Computed properties of Cs6TeSe5 (P31m)

This crystal was derived from RbSe (P-62m) by replacing 16.7% of the Se by Te in an ordered pattern, then replacing Rb by Cs.

r2SCAN: meta-GGA DFT (VASP), gave the structure
HSE06: hybrid DFT (VASP), at the r2SCAN geometry
PBEsol: plane-wave DFT (VASP), relaxed for itself
LDA+SOC: all-electron DFT (Elk), at the r2SCAN geometry

Computing times, on virtual CPUs of a shared Intel Xeon server
Method | k-points | One run
r2SCAN (VASP) | 4×4×5 | not given
PBEsol (VASP) | 4×4×5 | not given
LDA+SOC (Elk) | 4×4×5 | 2.9 h on 8 CPUs
mBJ (VASP) | 4×4×5 | not given
HSE06 (VASP) | 2×2×3 | not given
N12-SX (VASP) | 2×2×3 | not given
One run is the wall time to compute the 12-atom cell from scratch, at fixed geometry with those k-points, plus any analysis of its bands, orbitals and charges, which differs between methods.

Optical values are for the mean permittivity over polarisations, from direct transitions, broadened by 0.1 eV or more, and lack excitons, local fields and phonons. They have a k-mesh of their own (6×6×8), which can leave them a few per cent off. For HSE06 they come from the transitions of r2SCAN, all moved by the difference between the direct gaps, which can jump by a few tenths of an eV where that gap changes its k-point or its bands. The onset of absorption is not the band gap. In tests on known crystals, it was typically 23% too low in PBEsol and 8% too low in r2SCAN, but 9% too high with the hybrid HSE06. In tests on transparent crystals, the index at 589 nm was typically 11% too high in PBEsol and 6% too high in r2SCAN, and 3 or 4% off with the hybrid HSE06. In tests on known crystals, the index and extinction at 193 nm were typically 0.1 off, and at times 0.6. A method whose gap is too narrow can find absorption in a crystal that is really transparent at that wavelength.

The crystal is trigonal (P31m). Its primitive cell in POSCAR format:
Cs6TeSe5
1.0
10.0037 0 0
-5.0019 8.6635 0
0 0 6.4706
Te Se Cs
1 5 6
Direct
0 0 0.3109
0 0 0.7106
0.3333 0.6667 0.1848
0.3333 0.6667 0.8115
0.6667 0.3333 0.1848
0.6667 0.3333 0.8115
0.3216 0 0.9896
0.6784 0.6784 0.9896
0 0.3216 0.9896
0.6408 0 0.5057
0.3592 0.3592 0.5057
0 0.6408 0.5057

Cs has 5 Se at 3.58 to 3.83 and 1 Te at 3.81 to 3.83 Å.

At 0 K, PBEsol finds a vibration that is very soft or unstable.

Property | r2SCAN | HSE06 | PBEsol | LDA+SOC
Band gap (eV) | 1.24 | 1.87 | 0.65 | 0.71
Formation energy (eV/atom) | −1.127 | n/a | −0.945 | n/a
Volume per atom (Å³) | 46.73 | n/a | 43.39 | n/a
Onset of strong absorption (10 per μm), in eV | 3.61 | 4.22 | 2.72 | n/a
Reflectance at 589 nm (%) | 11.9 | 10.7 | 16.8 | n/a
Refractive index at 589 nm | 2.05 | 1.98 | 2.39 | n/a
Extinction coefficient at 193 nm | 0.84 | 1.34 | 1.07 | n/a

In r2SCAN the gap is indirect; the valence edge is mainly Se p and Te p; the conduction edge is mainly Se p and Te p.